Relaxed structures: Ag2TaAsO6

In Ag2TaAsO6, a fraction x of the As atoms was replaced by P. Every composition used one cell of 20 atoms with 2 of these sites, and the atoms and the lattice relaxed.

Ag4Ta2AsPO12 (P1), relaxed in PBEsol (doubtful: two programs disagree under PBEsol):
20
Lattice="6.5655 0.2474 0.0296 0.2418 6.4082 0.1004 -3.1673 -0.2228 6.6335" pbc="T T T"
O 4.978 1.327 0.472
O 5.449 4.733 0.791
Ag 0.217 2.545 1.384
P 1.937 5.474 1.38
O 3.222 6.242 1.794
O 1.964 4.046 1.947
Ta 5.23 6.128 1.898
O 0.705 6.248 1.931
Ag 3.65 2.94 2.62
O 4.975 1.395 3.19
O -1.358 5.019 3.594
Ag -0.002 3.511 4.093
O 1.74 2.484 4.67
Ta -1.607 0.288 4.891
O 3.234 6.403 4.931
O 0.35 0.074 4.982
As 1.721 0.969 5.404
Ag 3.47 3.966 5.378
O -1.911 1.73 5.921
O -1.323 5.215 6.463

Ag2TaPO6 (P-1), relaxed in PBEsol:
{"group": "P-1", "cell": {"a": 6.407, "b": 6.49, "c": 7.223, "alpha": 64.9, "beta": 89.09, "gamma": 85.9}, "sites": [["Ag", "2i", 0.3907, 0.1147, 0.7916], ["Ag", "2i", 0.4404, 0.7196, 0.6211], ["O", "2i", 0.0209, 0.8002, 0.2707], ["O", "2i", 0.0391, 0.424, 0.254], ["O", "2i", 0.1641, 0.7682, 0.956], ["O", "2i", 0.1978, 0.9797, 0.5352], ["O", "2i", 0.2991, 0.1437, 0.1074], ["O", "2i", 0.3743, 0.5905, 0.2884], ["P", "2i", 0.1539, 0.6446, 0.1928], ["Ta", "2i", 0.0727, 0.1111, 0.2644]]}
